Relaxed structures: ScIn3GaN5

In ScIn3GaN5, one In atom in 9 (site 1 of 3) was replaced by Al or Sn. All runs used one cell of 30 atoms, in which the atoms and the lattice relaxed.

Al substituting for In (site 1 of 3) in ScIn3GaN5 (R3m), 1 in 9, relaxed in r2SCAN:
30
Lattice="5.1288 2.961 0.0001 -5.1288 2.961 0.0001 0 -1.9735 13.937" pbc="T T T"
N -3.428 1.979 0.671
N 0.009 1.979 0.671
N 3.419 1.964 0.676
In -3.422 1.976 2.838
In 0.002 1.976 2.838
In 3.419 1.971 2.845
N -1.71 0.99 3.626
N 1.707 0.986 3.632
N 0.003 3.947 3.632
Ga -1.71 0.99 5.555
Ga 1.708 0.986 5.558
Ga 0.002 3.947 5.558
N -0.01 -0.005 6.128
N -1.71 2.972 6.128
N 1.72 2.956 6.128
In -0.032 -0.018 8.31
In 1.742 2.943 8.31
In -1.71 2.998 8.31
N -3.419 1.974 9.033
N 0 1.974 9.033
N 3.419 1.974 9.237
Al 3.419 1.974 11.146
In -3.419 1.974 11.164
In 0 1.974 11.164
N -1.71 0.797 11.838
N 1.874 1.082 11.839
N -0.165 4.043 11.839
Sc -1.71 0.966 13.934
Sc 1.729 0.998 13.934
Sc 5.109 0.998 13.934

Al substituting for In (site 1 of 3) in ScIn3GaN5 (R3m), 1 in 9, relaxed in PBEsol:
30
Lattice="5.1167 2.954 0.0001 -5.1167 2.954 0.0001 0 -1.9689 13.8941" pbc="T T T"
Sc -1.706 2.934 -0.001
Sc 1.724 2.964 0
Sc 5.098 2.964 0
N -3.419 1.974 0.66
N 0.008 1.974 0.66
N 3.411 1.96 0.665
In -3.413 1.971 2.82
In 0.002 1.971 2.82
In 3.411 1.967 2.827
N -1.706 0.988 3.61
N 1.703 0.983 3.615
N 0.002 3.938 3.615
Ga -1.706 0.987 5.54
Ga 1.703 0.984 5.542
Ga 0.002 3.938 5.542
N -0.009 -0.005 6.11
N 1.715 2.949 6.11
N -1.706 2.964 6.11
In -0.031 -0.017 8.286
In 1.737 2.937 8.286
In -1.706 2.989 8.287
N -3.411 1.97 9.012
N 0 1.97 9.012
N 3.411 1.969 9.204
In -3.411 1.969 11.139
In 0 1.969 11.139
Al 3.411 1.97 11.114
N -1.706 0.799 11.81
N 1.867 1.078 11.81
N -0.162 4.032 11.81

Sn substituting for In (site 1 of 3) in ScIn3GaN5 (R3m), 1 in 9, relaxed in r2SCAN:
30
Lattice="5.1824 2.9926 -0.0004 -5.1824 2.9926 -0.0004 0 -1.997 14.0975" pbc="T T T"
Sc -0.002 0.001 0.085
Sc -1.727 2.99 0.085
Sc 1.73 2.994 0.084
N -3.455 1.995 0.712
N 0 1.995 0.712
N 3.455 1.995 0.713
In -3.455 1.994 2.909
In 0 1.994 2.909
In 3.455 1.994 2.91
N -1.727 0.998 3.662
N 1.727 0.996 3.662
N 0.001 3.989 3.662
Ga -1.727 0.996 5.6
Ga 1.728 0.997 5.6
Ga 0 3.989 5.6
N -0.004 -0.003 6.156
N -1.727 2.997 6.155
N 1.732 2.989 6.155
In 0.007 0.003 8.33
In -1.727 2.984 8.33
In 1.721 2.995 8.33
N -3.455 1.994 9.124
N 0 1.994 9.124
N 3.455 1.994 9.183
In -3.455 1.994 11.256
In 0 1.994 11.256
Sn 3.455 1.994 11.263
N -1.727 0.932 12.055
N 1.784 1.029 12.055
N -0.056 4.022 12.054

Sn substituting for In (site 1 of 3) in ScIn3GaN5 (R3m), 1 in 9, relaxed in PBEsol:
30
Lattice="5.1683 2.9846 -0.0005 -5.1683 2.9846 -0.0005 0 -1.9921 14.0507" pbc="T T T"
Sc -0.001 0 0.086
Sc -1.723 2.983 0.086
Sc 1.724 2.985 0.086
N -3.445 1.989 0.7
N -0.001 1.989 0.7
N 3.446 1.99 0.701
In -3.445 1.989 2.889
In 0 1.989 2.889
In 3.446 1.989 2.891
N -1.723 0.995 3.645
N 1.722 0.994 3.644
N 0.001 3.978 3.644
Ga -1.723 0.993 5.584
Ga 1.723 0.994 5.584
Ga 0 3.978 5.583
N -0.004 -0.003 6.136
N -1.723 2.988 6.136
N 1.727 2.981 6.136
In 0.008 0.003 8.305
In -1.723 2.975 8.305
In 1.715 2.988 8.305
N -3.446 1.988 9.098
N 0 1.988 9.098
N 3.446 1.988 9.148
In -3.445 1.988 11.226
In 0 1.988 11.226
Sn 3.446 1.988 11.229
N -1.723 0.932 12.023
N 1.776 1.024 12.023
N -0.053 4.009 12.023
